Relaxed structures: GaSe

In GaSe, every Se atom was replaced by S or Te. Each began in the structure of GaSe, and the atoms and the lattice relaxed within its symmetry.

GaS (P63mc), relaxed in PBE+D3(BJ) (GPAW):
{"group": "P6_3mc", "cell": {"a": 3.608, "c": 30.863}, "sites": [["Ga", "2a", 0, 0, 0.041], ["Ga", "2a", 0, 0, 0.4614], ["Ga", "2b", "1/3", "2/3", 0.2109], ["Ga", "2b", "1/3", "2/3", 0.2904], ["S", "2a", 0, 0, 0.1753], ["S", "2a", 0, 0, 0.3261], ["S", "2b", "1/3", "2/3", 0.4258], ["S", "2b", "1/3", "2/3", 0.5766]]}

GaTe (P63mc), relaxed in PBE+D3(BJ) (GPAW):
{"group": "P6_3mc", "cell": {"a": 4.078, "c": 33.194}, "sites": [["Ga", "2a", 0, 0, 0.0382], ["Ga", "2a", 0, 0, 0.4645], ["Ga", "2b", "1/3", "2/3", 0.2136], ["Ga", "2b", "1/3", "2/3", 0.2873], ["Te", "2a", 0, 0, 0.1752], ["Te", "2a", 0, 0, 0.3259], ["Te", "2b", "1/3", "2/3", 0.4259], ["Te", "2b", "1/3", "2/3", 0.5768]]}

GaS (P63mc), held on the lattice of GaSe, relaxed in PBE+D3(BJ) (GPAW):
{"group": "P6_3mc", "cell": {"a": 3.779, "c": 31.843}, "sites": [["Ga", "2a", 0, 0, 0.0401], ["Ga", "2a", 0, 0, 0.4624], ["Ga", "2b", "1/3", "2/3", 0.2118], ["Ga", "2b", "1/3", "2/3", 0.2895], ["S", "2a", 0, 0, 0.1797], ["S", "2a", 0, 0, 0.3216], ["S", "2b", "1/3", "2/3", 0.4303], ["S", "2b", "1/3", "2/3", 0.5722]]}
